Relaxed structures from a DFT study of Mn on In's site in In2O3 (Ia-3)

They can include metastable forms and reference structures, such as a clean host or a free molecule. Learned potentials proposed many of the starting structures, and made any amorphous part.

A periodic cell (In31MnO48, charge +4), relaxed in r2SCAN:
80
Lattice="0 0 -10.1568 0 10.1568 0 10.1568 0 0" pbc="T T T"
Mn 0.009 0.026 -10.14
In 7.608 2.186 -10.146
In 2.549 2.9 -10.112
O 8.909 8.967 -9.442
O 3.692 1.357 -9.211
O 6.524 3.736 -9.189
O 1.411 6.512 -9.192
O 9.443 1.257 -8.968
O 1.183 9.455 -8.907
O 0.948 3.691 -8.801
O 8.809 6.13 -8.762
O 6.047 6.537 -8.837
O 4.009 8.758 -8.818
O 6.512 0.966 -8.747
O 3.729 4.126 -8.72
In 0.012 7.613 -7.977
In 5.09 2.577 -7.944
In 2.897 0.045 -7.612
In 2.212 5.093 -7.582
In 7.277 5.111 -7.617
In 7.967 10.13 -7.622
In 0.044 2.55 -7.257
In 5.042 7.614 -7.285
O 1.356 0.949 -6.468
O 8.832 4.112 -6.533
O 3.728 6.061 -6.488
O 9.187 8.74 -6.517
O 6.417 9.184 -6.531
O 4.124 1.437 -6.429
O 6.061 3.671 -6.429
O 0.967 6.526 -6.425
O 8.758 1.344 -6.143
O 6.483 6.426 -6.065
O 3.624 8.833 -6.051
O 1.436 3.731 -6.031
In 2.575 2.213 -5.066
In 7.613 2.876 -5.113
In 5.078 5.078 -5.08
In 10.154 5.082 -5.078
In 7.579 7.94 -5.091
In 5.077 10.155 -5.079
In 10.154 10.152 -5.085
In 2.54 7.278 -5.05
O 6.533 1.322 -4.112
O 3.67 3.728 -4.097
O 8.721 6.429 -4.123
O 1.394 8.808 -4.038
O 9.184 3.63 -3.739
O 6.426 4.093 -3.673
O 4.093 6.485 -3.733
O 6.033 8.72 -3.734
O 8.799 9.208 -3.699
O 3.731 0.968 -3.633
O 0.965 1.408 -3.642
O 1.321 6.047 -3.622
In 5.108 2.54 -2.88
In 10.113 7.618 -2.886
In 7.94 5.068 -2.579
In 2.181 0.001 -2.547
In 2.876 5.045 -2.545
In 7.264 10.11 -2.546
In 10.132 2.538 -2.192
In 5.067 7.58 -2.219
O 6.132 1.396 -1.35
O 1.344 4.013 -1.399
O 6.425 6.034 -1.438
O 9.206 6.455 -1.359
O 3.653 9.191 -1.422
O 8.97 0.714 -1.254
O 4.111 3.625 -1.324
O 0.739 8.902 -1.201
O 8.742 3.64 -0.969
O 3.627 6.42 -0.975
O 6.463 8.8 -0.951
O 1.246 1.19 -0.699
In 5.078 5.082 -0.002
In 10.154 5.076 -0.002
In 7.616 7.266 -0.049
In 2.529 7.972 -0.036
In 5.076 10.153 -0.005

A periodic cell (In31MnO48, charge +4, atomic moments summing to 3.8 μB), relaxed in r2SCAN:
80
Lattice="0 0 -10.1568 0 10.1568 0 10.1568 0 0" pbc="T T T"
Mn 0.002 0.005 -10.153
In 7.65 2.155 -10.129
In 2.516 2.861 -10.121
O 8.88 8.922 -9.375
O 3.69 1.359 -9.199
O 6.524 3.731 -9.184
O 1.421 6.474 -9.195
O 9.369 1.277 -8.922
O 1.231 9.377 -8.884
O 0.962 3.695 -8.799
O 8.812 6.115 -8.75
O 6.058 6.524 -8.836
O 4.034 8.748 -8.818
O 6.468 0.962 -8.733
O 3.736 4.118 -8.73
In 5.097 2.546 -7.952
In 0.027 7.654 -8.003
In 7.998 10.127 -7.658
In 2.864 0.038 -7.643
In 2.206 5.098 -7.612
In 7.292 5.099 -7.629
In 0.035 2.516 -7.298
In 5.053 7.627 -7.299
O 1.36 0.963 -6.467
O 8.834 4.099 -6.526
O 3.734 6.063 -6.491
O 9.192 8.729 -6.475
O 6.425 9.178 -6.529
O 4.115 1.432 -6.42
O 6.064 3.668 -6.425
O 0.98 6.527 -6.43
O 8.75 1.34 -6.119
O 6.485 6.42 -6.067
O 3.634 8.835 -6.061
O 1.426 3.738 -6.038
In 5.077 0.001 -5.081
In 10.156 0 -5.082
In 2.549 2.207 -5.061
In 7.621 2.858 -5.106
In 5.077 5.079 -5.082
In 10.154 5.08 -5.081
In 2.533 7.296 -5.057
In 7.605 7.949 -5.1
O 6.522 1.322 -4.101
O 3.669 3.736 -4.098
O 8.727 6.42 -4.12
O 1.404 8.816 -4.049
O 0.962 1.427 -3.685
O 9.171 3.628 -3.733
O 6.42 4.094 -3.67
O 4.091 6.489 -3.737
O 6.039 8.726 -3.74
O 8.796 9.194 -3.695
O 3.726 0.978 -3.631
O 1.32 6.057 -3.636
In 5.099 2.529 -2.865
In 10.122 7.641 -2.86
In 2.154 0.024 -2.505
In 2.861 5.057 -2.535
In 7.949 5.06 -2.55
In 7.294 10.119 -2.518
In 10.124 2.5 -2.159
In 5.058 7.608 -2.209
O 1.341 4.036 -1.412
O 6.42 6.037 -1.43
O 9.191 6.461 -1.362
O 3.69 9.194 -1.43
O 8.922 0.785 -1.278
O 6.117 1.408 -1.346
O 4.095 3.632 -1.326
O 0.797 8.875 -1.244
O 8.731 3.683 -0.966
O 3.629 6.423 -0.979
O 6.466 8.797 -0.964
O 1.271 1.232 -0.777
In 5.078 -0.001 -0.003
In 5.076 5.078 -0.002
In 10.156 5.077 -0.003
In 7.64 7.297 -0.038
In 2.502 8 -0.036

A periodic cell (In31MnO48, charge +2), relaxed in r2SCAN:
80
Lattice="0 0 -10.1568 0 10.1568 0 10.1568 0 0" pbc="T T T"
In 7.641 2.171 -10.143
In 2.536 2.885 -10.126
O 8.905 8.947 -9.428
O 3.691 1.357 -9.215
O 6.531 3.735 -9.196
O 1.423 6.487 -9.205
O 9.411 1.262 -8.948
O 1.225 9.4 -8.904
O 0.953 3.692 -8.81
O 8.816 6.131 -8.762
O 6.054 6.534 -8.841
O 4.039 8.755 -8.82
O 6.492 0.964 -8.748
O 3.734 4.121 -8.731
In 5.098 2.565 -7.961
In 0.035 7.64 -7.997
In 2.883 0.038 -7.633
In 2.209 5.096 -7.602
In 7.282 5.106 -7.629
In 7.991 10.138 -7.647
In 0.041 2.534 -7.285
In 5.056 7.62 -7.288
O 1.359 0.953 -6.474
O 8.835 4.109 -6.543
O 3.736 6.06 -6.5
O 9.197 8.742 -6.505
O 6.427 9.189 -6.537
O 4.123 1.435 -6.436
O 6.061 3.668 -6.433
O 0.974 6.528 -6.431
O 8.756 1.348 -6.132
O 6.494 6.425 -6.068
O 3.629 8.833 -6.058
O 1.436 3.732 -6.046
In 0.004 0.001 -5.089
In 5.081 0.001 -5.087
In 2.566 2.206 -5.069
In 7.621 2.88 -5.113
In 0.002 5.08 -5.087
In 5.081 5.08 -5.087
In 2.541 7.28 -5.062
In 7.596 7.953 -5.106
O 6.535 1.327 -4.117
O 3.668 3.734 -4.107
O 8.726 6.428 -4.13
O 1.406 8.812 -4.044
O 0.965 1.418 -3.672
O 9.189 3.631 -3.744
O 6.426 4.1 -3.674
O 4.101 6.492 -3.742
O 6.041 8.725 -3.74
O 8.804 9.207 -3.703
O 3.735 0.97 -3.638
O 1.328 6.05 -3.633
In 5.105 2.539 -2.887
In 10.122 7.626 -2.891
In 7.954 5.065 -2.574
In 2.171 0.022 -2.529
In 2.88 5.053 -2.546
In 7.28 10.122 -2.542
In 10.128 2.519 -2.178
In 5.065 7.596 -2.215
O 6.124 1.406 -1.354
O 1.347 4.028 -1.414
O 6.428 6.039 -1.444
O 9.21 6.469 -1.365
O 3.671 9.196 -1.427
O 8.937 0.761 -1.273
O 4.109 3.626 -1.333
O 0.754 8.899 -1.23
O 8.74 3.674 -0.972
O 3.633 6.424 -0.979
O 6.471 8.803 -0.959
O 1.259 1.213 -0.748
Mn 0.005 0.003 -0.009
In 5.081 0.002 -0.01
In 0.003 5.08 -0.01
In 5.082 5.08 -0.009
In 7.627 7.276 -0.05
In 2.523 7.989 -0.032

A periodic cell (In31MnO48, charge +2, atomic moments summing to 3.8 μB), relaxed in r2SCAN:
80
Lattice="0 0 -10.1568 0 10.1568 0 10.1568 0 0" pbc="T T T"
In 7.65 2.158 -10.13
In 2.519 2.868 -10.126
O 8.878 8.912 -9.366
O 3.685 1.356 -9.202
O 6.526 3.732 -9.184
O 1.424 6.469 -9.198
O 9.364 1.277 -8.915
O 1.243 9.366 -8.882
O 0.956 3.686 -8.803
O 6.053 6.528 -8.833
O 4.042 8.746 -8.817
O 6.468 0.961 -8.734
O 3.734 4.116 -8.728
O 8.812 6.112 -8.749
In 5.096 2.548 -7.958
In 0.028 7.652 -8.002
In 7.998 10.127 -7.655
In 2.868 0.032 -7.638
In 2.2 5.096 -7.611
In 7.284 5.1 -7.626
In 0.031 2.52 -7.291
In 5.055 7.623 -7.288
O 1.355 0.957 -6.473
O 8.83 4.103 -6.529
O 3.734 6.058 -6.495
O 9.194 8.731 -6.47
O 6.424 9.181 -6.529
O 4.115 1.431 -6.424
O 6.058 3.665 -6.424
O 0.974 6.526 -6.428
O 8.746 1.342 -6.115
O 6.49 6.421 -6.06
O 3.629 8.83 -6.056
O 1.429 3.735 -6.042
In 5.077 0 -5.081
In 10.155 -0.001 -5.081
In 2.548 2.201 -5.063
In 7.622 2.87 -5.102
In 5.077 5.078 -5.081
In 10.155 5.078 -5.081
In 2.532 7.286 -5.06
In 7.606 7.954 -5.098
O 6.526 1.325 -4.106
O 3.663 3.735 -4.102
O 8.726 6.422 -4.119
O 1.408 8.813 -4.048
O 0.961 1.425 -3.69
O 9.18 3.63 -3.734
O 6.42 4.098 -3.667
O 4.096 6.491 -3.738
O 6.039 8.726 -3.738
O 8.799 9.199 -3.688
O 3.73 0.975 -3.632
O 1.324 6.053 -3.632
In 5.099 2.533 -2.874
In 10.124 7.636 -2.87
In 7.954 5.061 -2.551
In 2.157 0.027 -2.508
In 2.87 5.056 -2.536
In 7.287 10.124 -2.523
In 10.125 2.504 -2.161
In 5.059 7.608 -2.205
O 1.342 4.043 -1.413
O 6.42 6.04 -1.433
O 9.199 6.47 -1.358
O 3.688 9.196 -1.428
O 8.911 0.793 -1.281
O 6.111 1.41 -1.345
O 4.101 3.629 -1.328
O 0.793 8.878 -1.248
O 8.73 3.689 -0.963
O 3.628 6.424 -0.978
O 6.47 8.801 -0.959
O 1.276 1.244 -0.793
Mn 0 0.001 -0.002
In 5.077 0 -0.002
In 5.077 5.078 -0.003
In 10.155 5.078 -0.002
In 7.635 7.289 -0.035
In 2.504 7.999 -0.033

A periodic cell (In31MnO48), relaxed in r2SCAN:
80
Lattice="0 0 -10.1568 0 10.1568 0 10.1568 0 0" pbc="T T T"
Mn 0.006 0.006 -10.151
In 5.084 0.006 -10.151
In 0.006 5.085 -10.151
In 5.084 5.085 -10.151
In 7.664 2.161 -10.122
In 2.52 2.865 -10.142
O 8.853 8.886 -9.294
O 3.678 1.354 -9.194
O 6.523 3.736 -9.18
O 1.435 6.45 -9.189
O 9.307 1.315 -8.875
O 0.962 3.679 -8.803
O 6.058 6.526 -8.818
O 4.077 8.745 -8.81
O 1.281 9.307 -8.842
O 6.45 0.968 -8.722
O 3.736 4.115 -8.727
O 8.822 6.091 -8.733
In 5.093 2.55 -7.955
In 0.034 7.665 -7.996
In 8.008 10.134 -7.653
In 2.865 0.015 -7.637
In 2.201 5.093 -7.607
In 7.285 5.094 -7.618
In 0.015 2.52 -7.292
In 5.074 7.629 -7.274
O 1.354 0.963 -6.479
O 8.829 4.111 -6.514
O 3.745 6.057 -6.496
O 6.433 9.191 -6.512
O 4.115 1.43 -6.421
O 6.057 3.661 -6.412
O 0.977 6.524 -6.421
O 9.201 8.735 -6.438
O 8.745 1.347 -6.079
O 1.429 3.736 -6.042
O 6.508 6.424 -6.045
O 3.643 8.83 -6.046
In 0.006 0.006 -5.072
In 5.085 0.006 -5.073
In 2.55 2.202 -5.064
In 7.629 2.883 -5.083
In 0.006 5.085 -5.072
In 5.084 5.085 -5.072
In 2.539 7.286 -5.062
In 7.619 7.967 -5.081
O 6.526 1.339 -4.099
O 3.661 3.745 -4.1
O 8.739 6.433 -4.102
O 1.423 8.822 -4.066
O 0.968 1.435 -3.707
O 9.191 3.646 -3.724
O 4.111 6.508 -3.733
O 6.054 8.739 -3.724
O 8.815 9.206 -3.666
O 3.736 0.977 -3.633
O 6.424 4.112 -3.649
O 1.339 6.058 -3.631
In 5.094 2.539 -2.871
In 10.154 7.649 -2.852
In 2.161 0.035 -2.493
In 2.883 5.074 -2.527
In 7.967 5.076 -2.538
In 7.304 10.154 -2.508
In 5.076 7.619 -2.19
In 10.134 2.505 -2.149
O 1.347 4.078 -1.412
O 6.433 6.055 -1.418
O 3.719 9.202 -1.422
O 8.886 0.863 -1.305
O 6.09 1.424 -1.335
O 4.111 3.643 -1.327
O 9.207 6.491 -1.342
O 0.862 8.853 -1.271
O 8.734 3.72 -0.955
O 3.645 6.433 -0.965
O 6.491 8.815 -0.95
O 1.315 1.282 -0.85
In 7.649 7.305 -0.003
In 2.504 8.008 -0.023

A periodic cell (In31MnO48, atomic moments summing to 2.2 μB), relaxed in r2SCAN:
80
Lattice="0 0 -10.1568 0 10.1568 0 10.1568 0 0" pbc="T T T"
In 7.649 2.161 -10.129
In 2.521 2.871 -10.13
O 8.877 8.909 -9.364
O 3.679 1.352 -9.205
O 6.525 3.734 -9.189
O 1.425 6.463 -9.197
O 9.362 1.278 -8.912
O 1.246 9.363 -8.881
O 0.953 3.68 -8.806
O 6.052 6.531 -8.833
O 4.044 8.744 -8.817
O 6.462 0.962 -8.733
O 3.733 4.115 -8.726
O 8.813 6.11 -8.747
In 5.094 2.551 -7.958
In 0.029 7.65 -7.998
In 7.994 10.126 -7.654
In 2.87 0.029 -7.637
In 2.2 5.094 -7.608
In 7.279 5.098 -7.625
In 0.028 2.522 -7.289
In 5.057 7.622 -7.283
O 1.351 0.954 -6.479
O 8.829 4.104 -6.533
O 3.734 6.056 -6.497
O 9.194 8.73 -6.466
O 6.421 9.186 -6.529
O 4.114 1.432 -6.425
O 6.055 3.662 -6.423
O 0.969 6.526 -6.425
O 8.743 1.342 -6.114
O 6.494 6.42 -6.06
O 3.624 8.83 -6.055
O 1.431 3.734 -6.044
In 5.077 0 -5.081
In 10.155 0 -5.081
In 2.55 2.201 -5.065
In 7.621 2.875 -5.101
In 5.077 5.078 -5.081
In 10.156 5.078 -5.081
In 2.534 7.281 -5.06
In 7.604 7.955 -5.097
O 6.53 1.326 -4.106
O 3.661 3.735 -4.103
O 8.723 6.422 -4.117
O 1.411 8.814 -4.048
O 0.961 1.426 -3.696
O 9.185 3.631 -3.737
O 6.42 4.1 -3.665
O 4.099 6.495 -3.738
O 6.041 8.724 -3.737
O 8.803 9.202 -3.683
O 3.733 0.971 -3.633
O 1.325 6.053 -3.628
In 5.098 2.535 -2.878
In 10.126 7.634 -2.873
In 7.955 5.062 -2.554
In 2.16 0.03 -2.509
In 2.875 5.058 -2.537
In 7.285 10.127 -2.525
In 10.125 2.506 -2.164
In 5.061 7.605 -2.204
O 1.341 4.045 -1.415
O 6.421 6.042 -1.435
O 9.201 6.476 -1.355
O 3.692 9.194 -1.429
O 8.908 0.794 -1.281
O 6.109 1.412 -1.345
O 4.102 3.625 -1.328
O 0.793 8.878 -1.25
O 8.729 3.693 -0.965
O 3.63 6.422 -0.973
O 6.476 8.804 -0.957
O 1.277 1.247 -0.797
In 5.077 0 -0.003
Mn 10.155 0 -0.003
In 5.077 5.078 -0.002
In 10.155 5.078 -0.002
In 7.633 7.286 -0.032
In 2.504 7.995 -0.034

A periodic cell (In31MnO48, charge +1, atomic moments summing to 2.9 μB), relaxed in r2SCAN:
80
Lattice="0 0 -10.1568 0 10.1568 0 10.1568 0 0" pbc="T T T"
In 7.652 2.162 -10.138
In 2.527 2.875 -10.134
O 8.884 8.914 -9.377
O 3.688 1.356 -9.212
O 6.53 3.734 -9.195
O 1.427 6.471 -9.205
O 9.369 1.278 -8.921
O 1.249 9.367 -8.889
O 0.956 3.687 -8.812
O 8.815 6.115 -8.756
O 6.054 6.531 -8.839
O 4.048 8.749 -8.822
O 6.473 0.962 -8.743
O 3.737 4.118 -8.733
In 5.099 2.554 -7.965
In 0.032 7.651 -8.006
In 8 10.13 -7.658
In 2.877 0.033 -7.641
In 2.203 5.097 -7.613
In 7.282 5.101 -7.631
In 0.034 2.526 -7.294
In 5.06 7.623 -7.289
O 1.357 0.956 -6.481
O 8.832 4.107 -6.539
O 3.738 6.058 -6.503
O 9.199 8.735 -6.48
O 6.427 9.188 -6.537
O 4.12 1.434 -6.433
O 6.059 3.664 -6.431
O 0.974 6.528 -6.433
O 8.75 1.346 -6.122
O 6.497 6.423 -6.065
O 3.63 8.831 -6.06
O 1.434 3.734 -6.049
In 0.003 0.001 -5.088
In 5.082 0.002 -5.088
In 2.556 2.201 -5.07
In 7.625 2.878 -5.109
In 0.002 5.08 -5.088
In 5.081 5.08 -5.087
In 2.538 7.281 -5.067
In 7.607 7.958 -5.106
O 6.532 1.329 -4.115
O 3.665 3.736 -4.109
O 8.727 6.426 -4.126
O 1.413 8.814 -4.054
O 0.964 1.425 -3.696
O 9.189 3.631 -3.742
O 6.425 4.102 -3.672
O 4.103 6.496 -3.744
O 6.044 8.726 -3.743
O 8.805 9.204 -3.694
O 3.736 0.972 -3.639
O 1.331 6.052 -3.637
In 5.102 2.537 -2.886
In 10.128 7.633 -2.883
In 7.96 5.063 -2.562
In 2.163 0.03 -2.518
In 2.88 5.059 -2.544
In 7.286 10.128 -2.534
In 10.131 2.509 -2.17
In 5.064 7.606 -2.209
O 6.115 1.412 -1.353
O 1.347 4.045 -1.419
O 6.427 6.042 -1.442
O 9.207 6.474 -1.364
O 3.69 9.197 -1.433
O 8.913 0.794 -1.287
O 4.109 3.629 -1.336
O 0.795 8.881 -1.256
O 8.736 3.69 -0.97
O 3.633 6.426 -0.98
O 6.475 8.804 -0.963
O 1.279 1.246 -0.799
Mn 0.004 0.002 -0.01
In 5.081 0.002 -0.01
In 0.003 5.081 -0.009
In 5.082 5.08 -0.009
In 7.636 7.286 -0.042
In 2.511 7.998 -0.038

A periodic cell (In31MnO48, charge +4), relaxed in r2SCAN:
80
Lattice="0 0 -10.1568 0 10.1568 0 10.1568 0 0" pbc="T T T"
In 5.149 10.084 -10.145
O 6.489 3.715 -9.155
O 1.42 6.519 -9.156
O 8.833 8.807 -9.175
O 6.034 6.499 -8.865
O 3.305 1.069 -8.833
O 9.19 1.408 -8.832
O 0.958 3.721 -8.824
O 4.034 8.844 -8.751
O 6.368 0.97 -8.722
O 3.728 3.972 -8.714
O 8.801 6.038 -8.738
O 1.517 9.314 -8.542
In 5.119 2.532 -7.876
In 10.099 7.549 -7.899
Mn 2.727 0.002 -7.621
In 7.973 0 -7.62
In 2.214 5.079 -7.62
In 7.264 5.077 -7.62
In 5.117 7.623 -7.368
In 10.102 2.606 -7.337
O 1.514 0.847 -6.692
O 4.031 1.308 -6.497
O 8.801 4.118 -6.502
O 3.728 6.184 -6.526
O 6.369 9.185 -6.517
O 6.032 3.655 -6.373
O 0.958 6.436 -6.414
O 9.184 8.746 -6.407
O 3.306 9.083 -6.413
O 8.834 1.348 -6.063
O 1.422 3.642 -6.081
O 6.489 6.439 -6.085
In 5.147 0.07 -5.098
In 2.593 2.217 -5.059
In 7.646 2.894 -5.066
In 10.145 5.05 -5.061
In 5.099 5.13 -5.059
In 2.476 7.23 -5.075
In 7.608 7.938 -5.063
In 10.134 10.137 -5.03
O 6.544 1.359 -4.11
O 3.677 3.761 -4.115
O 8.737 6.415 -4.112
O 1.479 8.824 -4.137
O 1.015 1.404 -3.778
O 4.08 6.549 -3.764
O 6.02 8.756 -3.771
O 3.777 0.963 -3.696
O 9.199 3.642 -3.741
O 6.424 4.121 -3.649
O 1.326 6.038 -3.65
O 8.826 9.164 -3.632
In 5.108 2.556 -2.871
In 0.007 7.607 -2.864
In 2.878 5.078 -2.542
In 7.972 5.077 -2.54
In 2.254 10.156 -2.541
In 7.279 10.155 -2.542
In 0.007 2.548 -2.218
In 5.108 7.598 -2.213
O 8.825 0.989 -1.45
O 1.327 4.118 -1.434
O 6.424 6.034 -1.435
O 3.777 9.191 -1.391
O 6.021 1.399 -1.314
O 4.08 3.606 -1.319
O 9.2 6.516 -1.341
O 1.014 8.751 -1.3
O 8.738 3.74 -0.971
O 3.678 6.391 -0.968
O 6.545 8.795 -0.973
O 1.48 1.332 -0.943
In 10.133 0.018 -0.053
In 7.611 2.216 -0.019
In 2.476 2.928 -0.007
In 5.102 5.026 -0.025
In 10.145 5.106 -0.022
In 7.645 7.261 -0.017
In 2.596 7.935 -0.027

A periodic cell (In31MnO48, charge +4, atomic moments summing to 3.8 μB), relaxed in r2SCAN:
80
Lattice="0 0 -10.1568 0 10.1568 0 10.1568 0 0" pbc="T T T"
In 7.632 7.288 -10.154
In 2.492 2.874 -10.129
In 2.575 7.978 -10.141
In 5.087 10.142 -10.133
O 6.499 3.73 -9.17
O 1.429 6.484 -9.162
O 8.816 8.818 -9.176
O 3.418 1.155 -8.952
O 9.191 1.414 -8.825
O 0.958 3.699 -8.82
O 6.029 6.515 -8.845
O 6.393 0.978 -8.734
O 3.735 4.021 -8.728
O 8.811 6.061 -8.726
O 4.042 8.873 -8.712
O 1.513 9.311 -8.575
In 5.084 2.516 -7.92
In 0.007 7.615 -7.923
In 2.211 5.079 -7.619
In 7.271 5.086 -7.617
Mn 2.847 10.155 -7.619
In 7.962 10.153 -7.619
In 0.006 2.543 -7.315
In 5.085 7.634 -7.323
O 1.513 0.848 -6.662
O 4.045 1.278 -6.528
O 8.809 4.097 -6.507
O 3.733 6.13 -6.513
O 6.391 9.175 -6.508
O 6.028 3.641 -6.401
O 0.96 6.464 -6.418
O 9.187 8.74 -6.413
O 3.416 8.999 -6.286
O 8.816 1.338 -6.063
O 1.423 3.672 -6.075
O 6.49 6.428 -6.067
In 5.088 0.005 -5.105
In 2.574 2.179 -5.102
In 7.632 2.869 -5.086
In 5.08 5.109 -5.073
In 10.153 5.058 -5.079
In 2.497 7.272 -5.101
In 7.613 7.947 -5.071
In 0.024 10.127 -5.082
O 6.511 1.34 -4.128
O 3.662 3.745 -4.127
O 8.74 6.416 -4.107
O 1.457 8.81 -4.102
O 0.993 1.409 -3.787
O 4.078 6.538 -3.757
O 6.02 8.741 -3.756
O 3.755 0.96 -3.696
O 9.181 3.65 -3.738
O 6.42 4.111 -3.662
O 1.33 6.038 -3.661
O 8.821 9.175 -3.651
In 5.084 2.54 -2.896
In 0.008 7.618 -2.86
In 7.276 -0.001 -2.544
In 2.867 5.079 -2.547
In 7.954 5.084 -2.545
In 2.229 10.154 -2.541
In 0.004 2.529 -2.222
In 5.081 7.617 -2.2
O 8.82 0.98 -1.432
O 1.331 4.11 -1.421
O 6.418 6.044 -1.426
O 3.757 9.197 -1.39
O 6.014 1.42 -1.326
O 4.072 3.61 -1.327
O 9.182 6.508 -1.339
O 0.993 8.746 -1.295
O 1.454 1.344 -0.981
O 8.74 3.746 -0.976
O 3.661 6.409 -0.963
O 6.512 8.816 -0.961
In 0.023 0.024 -0.002
In 7.618 2.201 -0.009
In 5.079 5.053 -0.008
In 10.154 5.11 -0.001

A periodic cell (In31MnO48, charge +2, atomic moments summing to 2 μB), relaxed in r2SCAN:
80
Lattice="0 0 -10.1568 0 10.1568 0 10.1568 0 0" pbc="T T T"
In 2.495 2.895 -10.143
In 2.575 7.977 -10.145
In 5.095 10.145 -10.141
O 6.485 3.728 -9.172
O 1.425 6.485 -9.169
O 8.815 8.82 -9.181
O 3.413 1.163 -8.957
O 9.187 1.42 -8.823
O 0.956 3.692 -8.821
O 6.019 6.517 -8.843
O 6.391 0.976 -8.73
O 3.727 4.031 -8.724
O 8.803 6.057 -8.728
O 4.05 8.874 -8.718
O 1.514 9.31 -8.579
In 5.084 2.526 -7.923
In 10.154 7.604 -7.932
Mn 2.853 0 -7.62
In 7.969 0 -7.619
In 2.195 5.078 -7.62
In 7.264 5.078 -7.619
In 10.153 2.551 -7.307
In 5.083 7.63 -7.318
O 1.514 0.845 -6.66
O 4.049 1.281 -6.525
O 8.803 4.098 -6.511
O 3.727 6.124 -6.515
O 6.39 9.179 -6.511
O 6.017 3.637 -6.396
O 0.956 6.462 -6.419
O 9.187 8.735 -6.417
O 3.413 8.993 -6.283
O 8.816 1.335 -6.058
O 1.426 3.67 -6.071
O 6.485 6.428 -6.066
In 5.096 0.011 -5.1
In 2.575 2.178 -5.096
In 7.633 2.878 -5.08
In 5.085 5.103 -5.065
In 10.147 5.052 -5.075
In 2.495 7.261 -5.097
In 7.616 7.944 -5.07
In 0.018 10.127 -5.08
O 6.516 1.34 -4.126
O 3.659 3.741 -4.123
O 8.734 6.413 -4.111
O 1.459 8.809 -4.106
O 0.996 1.404 -3.783
O 4.084 6.542 -3.759
O 6.024 8.737 -3.756
O 3.758 0.955 -3.692
O 9.191 3.642 -3.743
O 6.42 4.111 -3.655
O 1.33 6.04 -3.66
O 8.827 9.177 -3.65
In 5.089 2.545 -2.888
In 0.003 7.611 -2.866
In 2.228 0 -2.541
In 7.279 -0.001 -2.542
In 2.871 5.078 -2.542
In 7.962 5.077 -2.541
In 0.002 2.544 -2.218
In 5.089 7.61 -2.195
O 8.826 0.978 -1.432
O 1.33 4.115 -1.423
O 6.421 6.045 -1.428
O 3.758 9.2 -1.393
O 6.024 1.418 -1.327
O 4.083 3.615 -1.324
O 9.191 6.514 -1.34
O 0.996 8.751 -1.3
O 1.459 1.347 -0.976
O 8.734 3.743 -0.972
O 3.66 6.415 -0.961
O 6.516 8.815 -0.956
In 0.018 0.028 -0.003
In 7.616 2.211 -0.014
In 5.085 5.053 -0.018
In 10.146 5.102 -0.008
In 7.633 7.276 -0.003

A periodic cell (In31MnO48, atomic moments summing to 3.8 μB), relaxed in r2SCAN:
80
Lattice="0 0 -10.1568 0 10.1568 0 10.1568 0 0" pbc="T T T"
In 0.025 0.025 -10.149
In 5.051 0.038 -10.135
In 7.618 7.289 -10.146
In 2.559 7.998 -10.124
O 3.62 1.357 -9.202
O 6.491 3.744 -9.188
O 1.419 6.459 -9.181
O 8.782 8.82 -9.189
O 9.195 1.43 -8.822
O 0.965 3.673 -8.826
O 6.013 6.547 -8.815
O 6.435 0.976 -8.736
O 3.733 4.125 -8.737
O 8.802 6.055 -8.728
O 4.016 8.882 -8.702
O 1.413 9.271 -8.646
In 5.04 2.509 -7.973
In 0.015 7.623 -7.949
In 7.971 0 -7.62
In 2.193 5.078 -7.62
In 7.254 5.077 -7.619
Mn 2.798 10.137 -7.622
In 0.022 2.527 -7.293
In 5.04 7.647 -7.261
O 1.427 0.872 -6.603
O 4.042 1.293 -6.517
O 8.806 4.099 -6.514
O 3.733 6.034 -6.501
O 6.436 9.179 -6.504
O 6.021 3.617 -6.425
O 0.965 6.481 -6.416
O 9.193 8.725 -6.419
O 8.789 1.333 -6.053
O 1.421 3.691 -6.06
O 6.492 6.413 -6.051
O 3.619 8.805 -6.036
In 2.571 2.153 -5.123
In 7.621 2.866 -5.094
In 5.077 5.069 -5.083
In 10.154 5.061 -5.082
In 2.542 7.268 -5.073
In 7.616 7.952 -5.075
In 0.03 10.129 -5.094
In 5.056 10.125 -5.105
O 6.496 1.327 -4.141
O 3.65 3.717 -4.134
O 8.734 6.413 -4.109
O 1.423 8.804 -4.082
O 0.983 1.419 -3.785
O 3.747 0.958 -3.666
O 9.184 3.645 -3.745
O 6.426 4.103 -3.664
O 1.339 6.037 -3.656
O 4.116 6.489 -3.724
O 6.048 8.725 -3.73
O 8.819 9.184 -3.654
In 5.081 2.537 -2.897
In 0.003 7.615 -2.87
In 2.204 0 -2.541
In 7.268 0 -2.542
In 2.886 5.077 -2.542
In 7.958 5.078 -2.541
In 0.005 2.537 -2.217
In 5.078 7.621 -2.185
O 8.818 0.971 -1.43
O 6.049 1.432 -1.352
O 4.116 3.668 -1.359
O 1.339 4.116 -1.429
O 6.424 6.055 -1.419
O 3.742 9.196 -1.407
O 9.183 6.511 -1.338
O 0.978 8.737 -1.306
O 1.423 1.351 -1.002
O 8.735 3.741 -0.977
O 3.65 6.439 -0.948
O 6.489 8.831 -0.938
In 7.616 2.205 -0.007
In 2.543 2.888 -0.009
In 5.076 5.086 0.001
In 10.153 5.09 -0.003
